Relaxed structures: MgLa2SiO6

In MgLa2SiO6, every La atom was replaced by Ga, Y or Lu. Each began in the structure of MgLa2SiO6, and the atoms and the lattice relaxed within its symmetry.

MgLa2SiO6 (I4/m), relaxed in MS-PBEl (VASP):
{"group": "I4/m", "cell": {"a": 5.401, "c": 7.695}, "sites": [["La", "4d", 0, 0.5, 0.25], ["Mg", "2b", 0, 0, 0.5], ["O", "4e", 0, 0, 0.2342], ["O", "8h", 0.1955, 0.2723, 0], ["Si", "2a", 0, 0, 0]]}

MgGa2SiO6 (I4/m), unstable to distortion according to a learned potential, relaxed in r2SCAN (our DFT code):
{"group": "I4/m", "cell": {"a": 5.318, "c": 6.733}, "sites": [["Ga", "4d", 0, 0.5, 0.25], ["Mg", "2b", 0, 0, 0.5], ["O", "4e", 0, 0, 0.2379], ["O", "8h", 0.1378, 0.3223, 0], ["Si", "2a", 0, 0, 0]]}

MgGa2SiO6 (I4/m), unstable to distortion according to a learned potential, relaxed in PBEsol (our DFT code):
{"group": "I4/m", "cell": {"a": 5.306, "c": 6.782}, "sites": [["Ga", "4d", 0, 0.5, 0.25], ["Mg", "2b", 0, 0, 0.5], ["O", "4e", 0, 0, 0.238], ["O", "8h", 0.139, 0.3219, 0], ["Si", "2a", 0, 0, 0]]}

MgGa2SiO6 (I4/m), unstable to distortion according to a learned potential, relaxed in MS-PBEl (VASP):
{"group": "I4/m", "cell": {"a": 5.377, "c": 6.784}, "sites": [["Ga", "4d", 0, 0.5, 0.25], ["Mg", "2b", 0, 0, 0.5], ["O", "4e", 0, 0, 0.2376], ["O", "8h", 0.1368, 0.3218, 0], ["Si", "2a", 0, 0, 0]]}

MgY2SiO6 (I4/m), unstable to distortion according to a learned potential, relaxed in r2SCAN (our DFT code):
{"group": "I4/m", "cell": {"a": 5.221, "c": 7.454}, "sites": [["Mg", "2b", 0, 0, 0.5], ["O", "4e", 0, 0, 0.2362], ["O", "8h", 0.1735, 0.2947, 0], ["Si", "2a", 0, 0, 0], ["Y", "4d", 0, 0.5, 0.25]]}

MgY2SiO6 (I4/m), unstable to distortion according to a learned potential, relaxed in MS-PBEl (VASP):
{"group": "I4/m", "cell": {"a": 5.265, "c": 7.489}, "sites": [["Mg", "2b", 0, 0, 0.5], ["O", "4e", 0, 0, 0.2361], ["O", "8h", 0.1717, 0.2959, 0], ["Si", "2a", 0, 0, 0], ["Y", "4d", 0, 0.5, 0.25]]}

MgLu2SiO6 (I4/m), unstable to distortion according to a learned potential, relaxed in r2SCAN (our DFT code):
{"group": "I4/m", "cell": {"a": 5.184, "c": 7.379}, "sites": [["Lu", "4d", 0, 0.5, 0.25], ["Mg", "2b", 0, 0, 0.5], ["O", "4e", 0, 0, 0.2368], ["O", "8h", 0.1672, 0.3006, 0], ["Si", "2a", 0, 0, 0]]}

MgLu2SiO6 (I4/m), unstable to distortion according to a learned potential, relaxed in MS-PBEl (VASP):
{"group": "I4/m", "cell": {"a": 5.219, "c": 7.426}, "sites": [["Lu", "4d", 0, 0.5, 0.25], ["Mg", "2b", 0, 0, 0.5], ["O", "4e", 0, 0, 0.2367], ["O", "8h", 0.1666, 0.3009, 0], ["Si", "2a", 0, 0, 0]]}

MgY2SiO6 (I4/m), held on the lattice of MgLa2SiO6, relaxed in r2SCAN (our DFT code):
{"group": "I4/m", "cell": {"a": 5.375, "c": 7.649}, "sites": [["Mg", "2b", 0, 0, 0.5], ["O", "4e", 0, 0, 0.2345], ["O", "8h", 0.1669, 0.2957, 0], ["Si", "2a", 0, 0, 0], ["Y", "4d", 0, 0.5, 0.25]]}

MgY2SiO6 (I4/m), held on the lattice of MgLa2SiO6, relaxed in MS-PBEl (VASP):
{"group": "I4/m", "cell": {"a": 5.401, "c": 7.695}, "sites": [["Mg", "2b", 0, 0, 0.5], ["O", "4e", 0, 0, 0.2346], ["O", "8h", 0.1656, 0.2968, 0], ["Si", "2a", 0, 0, 0], ["Y", "4d", 0, 0.5, 0.25]]}
